Crystal record: Sc2Y2GaP5 (R-3m)

This crystal was built from Sc2In2GaN5 (R-3m; itself made from ScN by substitution) by replacing In by Y, then replacing N by P.

How was it computed?
The geometry is from r2SCAN (our DFT code, 500 eV cutoff) under symmetry constraints. Values from PBEsol (our DFT code) and the machine-learned potential PET-OMAD-S follow a separate relaxation.

Computing times, on virtual CPUs of a shared AMD EPYC server
Method | k-points | One run
r2SCAN (our DFT code) | 10×10×10 | 2.2 min on 1 CPU
r2SCAN (VASP) | 10×10×10 | not given
PBEsol (our DFT code) | 10×10×10 | 81 s on 1 CPU
HLE17 (VASP) | 10×10×10 | not given
r2SCAN+SOC (our DFT code) | 10×10×10 | 2.9 min on 4 CPUs
HISS (our DFT code) | 6×6×6 | 1.7 min on 6 CPUs
HSE06 (our DFT code) | 10×10×10 | 61 s on 16 CPUs
PET-OMAD-S | n/a | under 1 s on 1 CPU
One run is the wall time to compute the 10-atom cell from scratch, at fixed geometry with those k-points, plus any analysis of its bands, orbitals and charges, which differs between methods.

A machine-learned potential finds that this structure, once disturbed, distorts and gains at least 50 meV per atom. The formation energy's elemental references include orthorhombic P. The density of states is a broadened average over interpolated bands, and can be 20% or more from the value at the Fermi level itself.

Where are the atoms?
The crystal is trigonal (R-3m). Its primitive cell in POSCAR format:
Sc2Y2GaP5
1.0
-3.8449 0 0
1.9224 -3.3298 0
1.9224 1.1099 15.7061
P Sc Ga Y
5 2 1 2
Direct
0 0.5 0.5
0.8108 0.9054 0.7162
0.6071 0.3035 0.9106
0.3929 0.6965 0.0894
0.1892 0.0946 0.2838
0.2072 0.6036 0.8108
0.7928 0.3964 0.1892
0 0 0
0.5951 0.7976 0.3927
0.4049 0.2024 0.6073

What does the calculation predict?
Formation energy (eV/atom): r2SCAN gives −1.346, PBEsol gives −1.211, PET-OMAD-S gives −1.216
Volume per atom (Å³): r2SCAN gives 20.11, PBEsol gives 19.40, PET-OMAD-S gives 19.42
Density of states at E_F (states/eV per atom): r2SCAN gives 0.13, PBEsol gives 0.18

It has no band gap in r2SCAN, and the states at the Fermi level are mainly P p and Y d. It has none in HSE06 either.

What is known of its stability?
At 0 K, PET-OMAD-S finds it unstable against strain.